Relaxed structures: KAgSe

In KAgSe, a fraction x of the Ag atoms was replaced by Li. Every composition used one cell of 12 atoms with 4 of these sites, and the atoms and the lattice relaxed.

KAgSe (P4/nmm), relaxed in PBEsol (VASP):
{"group": "P4/nmm", "origin": 2, "cell": {"a": 4.441, "c": 7.645}, "sites": [["Ag", "2a", 0.25, 0.75, 0], ["K", "2c", 0.25, 0.25, 0.6617], ["Se", "2c", 0.25, 0.25, 0.2141]]}

KAgSe (P4/nmm), relaxed in LDA (GPAW):
{"group": "P4/nmm", "origin": 2, "cell": {"a": 4.349, "c": 7.498}, "sites": [["Ag", "2a", 0.25, 0.75, 0], ["K", "2c", 0.25, 0.25, 0.6597], ["Se", "2c", 0.25, 0.25, 0.2183]]}

KAgSe (P4/nmm), relaxed in vdW-DF2 (VASP):
{"group": "P4/nmm", "origin": 2, "cell": {"a": 4.684, "c": 7.888}, "sites": [["Ag", "2a", 0.25, 0.75, 0], ["K", "2c", 0.25, 0.25, 0.6609], ["Se", "2c", 0.25, 0.25, 0.227]]}

KAgSe (P4/nmm), relaxed in r2SCAN (GPAW):
{"group": "P4/nmm", "origin": 2, "cell": {"a": 4.499, "c": 7.682}, "sites": [["Ag", "2a", 0.25, 0.75, 0], ["K", "2c", 0.25, 0.25, 0.3387], ["Se", "2c", 0.25, 0.25, 0.7815]]}

KAgSe (P4/nmm), relaxed in vdW-DF (SIESTA):
{"group": "P4/nmm", "origin": 2, "cell": {"a": 4.646, "c": 7.803}, "sites": [["Ag", "2a", 0.25, 0.75, 0], ["K", "2c", 0.25, 0.25, 0.6637], ["Se", "2c", 0.25, 0.25, 0.2249]]}

K4LiAg3Se4 (I-42m), relaxed in LDA (GPAW):
{"group": "I-42m", "cell": {"a": 6.155, "c": 14.824}, "sites": [["Ag", "2b", 0, 0, 0.5], ["Ag", "4c", 0, 0.5, 0], ["K", "8i", 0.2444, 0.2444, 0.3293], ["Li", "2a", 0, 0, 0], ["Se", "8i", 0.2429, 0.2429, 0.1065]]}

K4LiAg3Se4 (I-42m), relaxed in vdW-DF (SIESTA):
{"group": "I-42m", "cell": {"a": 6.545, "c": 15.456}, "sites": [["Ag", "2b", 0, 0, 0.5], ["Ag", "4c", 0, 0.5, 0], ["K", "8i", 0.2425, 0.2425, 0.3307], ["Li", "2a", 0, 0, 0], ["Se", "8i", 0.2396, 0.2396, 0.1092]]}

K2LiAgSe2 (P-4m2), relaxed in PBEsol (VASP):
{"group": "P-4m2", "cell": {"a": 4.456, "c": 7.449}, "sites": [["Ag", "1b", 0.5, 0.5, 0], ["K", "2g", 0, 0.5, 0.3395], ["Li", "1a", 0, 0, 0], ["Se", "2g", 0, 0.5, 0.7951]]}

K2LiAgSe2 (P-4m2), relaxed in LDA (GPAW):
{"group": "P-4m2", "cell": {"a": 4.37, "c": 7.298}, "sites": [["Ag", "1b", 0.5, 0.5, 0], ["K", "2g", 0, 0.5, 0.3409], ["Li", "1a", 0, 0, 0], ["Se", "2g", 0, 0.5, 0.7919]]}

K2LiAgSe2 (P-4m2), relaxed in vdW-DF2 (VASP):
{"group": "P-4m2", "cell": {"a": 4.636, "c": 7.705}, "sites": [["Ag", "1b", 0.5, 0.5, 0], ["K", "2g", 0, 0.5, 0.3427], ["Li", "1a", 0, 0, 0], ["Se", "2g", 0, 0.5, 0.7865]]}

K2LiAgSe2 (P-4m2), relaxed in r2SCAN (GPAW):
{"group": "P-4m2", "cell": {"a": 4.515, "c": 7.464}, "sites": [["Ag", "1b", 0.5, 0.5, 0], ["K", "2g", 0, 0.5, 0.3394], ["Li", "1a", 0, 0, 0], ["Se", "2g", 0, 0.5, 0.7929]]}

K2LiAgSe2 (P-4m2), relaxed in vdW-DF (SIESTA):
{"group": "P-4m2", "cell": {"a": 4.614, "c": 7.656}, "sites": [["Ag", "1b", 0.5, 0.5, 0], ["K", "2g", 0, 0.5, 0.3397], ["Li", "1a", 0, 0, 0], ["Se", "2g", 0, 0.5, 0.7872]]}

K4Li3AgSe4 (I-42m), relaxed in LDA (GPAW):
{"group": "I-42m", "cell": {"a": 6.169, "c": 14.399}, "sites": [["Ag", "2b", 0, 0, 0.5], ["K", "8i", 0.245, 0.245, 0.6709], ["Li", "2a", 0, 0, 0], ["Li", "4c", 0, 0.5, 0], ["Se", "8i", 0.243, 0.243, 0.8989]]}

K4Li3AgSe4 (I-42m), relaxed in vdW-DF (SIESTA):
{"group": "I-42m", "cell": {"a": 6.499, "c": 15.065}, "sites": [["Ag", "2b", 0, 0, 0.5], ["K", "8i", 0.2434, 0.2434, 0.6705], ["Li", "2a", 0, 0, 0], ["Li", "4c", 0, 0.5, 0], ["Se", "8i", 0.2394, 0.2394, 0.8981]]}

KLiSe (P4/nmm), relaxed in PBEsol (VASP):
{"group": "P4/nmm", "origin": 2, "cell": {"a": 4.457, "c": 7.189}, "sites": [["K", "2c", 0.25, 0.25, 0.6611], ["Li", "2a", 0.25, 0.75, 0], ["Se", "2c", 0.25, 0.25, 0.193]]}

KLiSe (P4/nmm), relaxed in LDA (GPAW):
{"group": "P4/nmm", "origin": 2, "cell": {"a": 4.376, "c": 7.037}, "sites": [["K", "2c", 0.25, 0.25, 0.6602], ["Li", "2a", 0.25, 0.75, 0], ["Se", "2c", 0.25, 0.25, 0.1955]]}

KLiSe (P4/nmm), relaxed in vdW-DF2 (VASP):
{"group": "P4/nmm", "origin": 2, "cell": {"a": 4.567, "c": 7.382}, "sites": [["K", "2c", 0.25, 0.25, 0.6573], ["Li", "2a", 0.25, 0.75, 0], ["Se", "2c", 0.25, 0.25, 0.1938]]}

KLiSe (P4/nmm), relaxed in vdW-DF (SIESTA):
{"group": "P4/nmm", "origin": 2, "cell": {"a": 4.584, "c": 7.389}, "sites": [["K", "2c", 0.25, 0.25, 0.6603], ["Li", "2a", 0.25, 0.75, 0], ["Se", "2c", 0.25, 0.25, 0.1952]]}
